Orthorhombic CaGd2NiO5 from first principles

CaGd2NiO5 was modelled from BaGd2NiO5 (Immm) by replacing Ba by Ca.

Method
We optimised the atoms and lattice with plane-wave PBEsol in VASP, keeping the symmetry. For comparison we relaxed it with the machine-learned potential PET-OMat-S.

Computing times, on virtual CPUs of a shared Intel Xeon server
Method | k-points | One run
PBEsol (VASP) | 9×9×9 | not given
PET-OMat-S | n/a | under 1 s on 1 CPU
PBEsol+DMFT (w2dynamics) | 10×10×10 | 51 min on 8 CPUs
One run is the wall time to compute the 9-atom cell from scratch, at fixed geometry with those k-points, plus any analysis of its bands, orbitals and charges, which differs between methods. DMFT's k-points and times are for primitive cells, which can have fewer atoms, and one run covers its bands and all the iterations of its loop.

A machine-learned potential finds that this structure, once disturbed, distorts and gains at least 81 meV per atom. PBEsol often misses the gap of magnetic compounds like this one. PBEsol: Without U the 4f levels lie too near the Fermi level. The density of states is a broadened average over interpolated bands, and can be 20% or more from the value at the Fermi level itself. The spins were started parallel, and another order may lie lower.

Structure
The crystal is orthorhombic, Immm (No. 71), with a = 3.671 Å, b = 5.623 Å, c = 11.250 Å. Its sites are O 2d (0, 1/2, 0), 8l (0, 0.250, 0.3594); Ni 2c (0, 0, 1/2); Ca 2a (0, 0, 0); Gd 4j (0, 1/2, 0.2009).

Properties
Property | Method and value
Formation energy (eV/atom) | PBEsol gives −2.682
Spin moment per atom (μB) | PBEsol gives 1.68
Volume per atom (Å³) | PBEsol gives 12.90, PET-OMat-S gives 13.64
Density of states at E_F (states/eV per atom) | PBEsol gives 0.29

It has no band gap in PBEsol, and the states at the Fermi level are mainly Ni d. Dynamical mean-field theory (PBEsol+DMFT in w2dynamics; U = 8.9 eV and J = 0.93 eV on Ni d; a static U of 8 eV on O p; no 4f states) describes the paramagnet at 600 K. Such results depend on U and J, and a gap is typically 0.6 eV off. The paramagnet is an insulator, whose states are 48% Ni d just below the gap and 1% just above. It has a gap of about 1.9 eV and unscreened d moments of up to 1.8 μB.

Stability
At 0 K, PET-OMat-S finds it unstable against strain.